Crystal record: PbCdSn2S4 (Imma)

This crystal was derived from PbCdSn2Se4 (P2/m) by rearranging the Cd and Sn atoms into a pattern of space group Imma, then replacing Se by S.

Method
The geometry is from r2SCAN (VASP, 450 eV cutoff) under symmetry constraints. Values from PBEsol (GPAW) and the machine-learned potential PET-OMat-S follow a separate relaxation.

Computing times, on virtual CPUs of a shared Intel Xeon server
Method | k-points | One run
r2SCAN (VASP) | 5×5×5 | not given
r2SCAN (GPAW) | 5×5×5 | 20 min on 8 CPUs
PBEsol (GPAW) | 5×5×5 | 5.5 min on 8 CPUs
HSE06 (VASP) | 3×3×3 | not given
PET-OMat-S | n/a | under 1 s on 1 CPU
One run is the wall time to compute the 16-atom cell from scratch, at fixed geometry with those k-points, plus any analysis of its bands, orbitals and charges, which differs between methods.

The formation energy's elemental references include the S8 molecule.

Structure
data_PbCdSn2S4
_symmetry_space_group_name_H-M 'Imma'
_symmetry_Int_Tables_number 74
_cell_length_a 8.155
_cell_length_b 8.177
_cell_length_c 11.545
_cell_angle_alpha 90
_cell_angle_beta 90
_cell_angle_gamma 90
loop_
_atom_site_label
_atom_site_fract_x
_atom_site_fract_y
_atom_site_fract_z
S1 0.2384 0.25 0.5029
S2 0 0.0061 0.7442
Cd1 0 0 0.5
Sn1 0 0 0
Sn2 0.25 0.25 0.75
Pb1 0.25 0.25 0.25

Cd has 6 S at 2.82 Å; Sn has 6 S at 2.85 to 2.96 Å; Pb has 6 S at 2.92 Å.

Stability
At 0 K, PET-OMat-S finds it unstable, with imaginary vibration at the zone centre (down to 27i cm⁻¹).

Properties
Property | Method and value
Formation energy (eV/atom) | r2SCAN gives −0.515, PBEsol gives −0.481, PET-OMat-S gives −0.452
Volume per atom (Å³) | r2SCAN gives 24.06, PBEsol gives 23.14, PET-OMat-S gives 24.55
Bulk modulus (GPa) | PET-OMat-S gives 55

It has no band gap in r2SCAN. Hartree-Fock in the program VASP has no result, as it ends with partly filled bands, in which exact exchange at long range can trap a run.